Mg3CdTe4 (Cm)

This crystal was modelled from CdTe (P63mc) by replacing 75% of the Cd by Mg in an ordered pattern.

We optimised the atoms and lattice with plane-wave PBEsol in VASP, keeping the symmetry. We then ran the hybrid HSE06@PBE (GPAW) on the result. For comparison we relaxed it with the machine-learned potential PET-OMAD-S.

Computing times, on virtual CPUs of a shared server
Method | k-points | One run
PBEsol (VASP) | 6×6×6 | not given
HSE06@PBE (GPAW) | 3×3×3 | 9.6 min on 2 CPUs
PET-OMAD-S | n/a | under 1 s on 1 CPU
One run is the wall time to compute the 8-atom cell from scratch, at fixed geometry with those k-points, plus any analysis of its bands, orbitals and charges, which differs between methods.

Spin-orbit coupling is left out of the properties listed below, though the crystal holds Te. The thermal expansion is from quasi-harmonic theory to first order, for the perfect crystal. Against 85 measured crystals, PBEsol's mean coefficient was typically 8% off in insulators and 12% in metals, mostly too low, and one time in ten a quarter off or more. The phonons were computed in supercells, with k-meshes of their own. The learned potential's expansion is only a rough guide: typically 10% off PBEsol's, and at times a third or more.

Band gap (eV): PBEsol gives 1.76, HSE06@PBE gives 2.61
Formation energy (eV/atom): PBEsol gives −0.709, PET-OMAD-S gives −0.713
Volume per atom (Å³): PBEsol gives 33.62, PET-OMAD-S gives 33.57
Mean linear thermal expansion coefficient at 300 K (10⁻⁶/K): PBEsol gives 2.71, PET-OMAD-S gives 3.07

In PBEsol the gap is direct in this ordered cell; the valence edge is mainly Te p; the conduction edge is mainly Te s and Cd s.

At 0 K, PBEsol finds no imaginary vibration at the zone centre.

The crystal is monoclinic (Cm). Its primitive cell in extended XYZ format, in Å:
8
Lattice="-2.2859 3.9594 0 -6.8419 -3.9502 0.0008 4.5632 -0.005 7.4456" pbc="T T T"
Mg -2.287 -1.32 7.438
Mg 0.006 2.643 7.43
Mg -4.568 -2.637 3.724
Cd -2.282 1.322 3.733
Te 0.014 2.648 2.787
Te -2.296 -1.326 2.778
Te 2.279 1.316 6.515
Te -2.284 1.321 6.549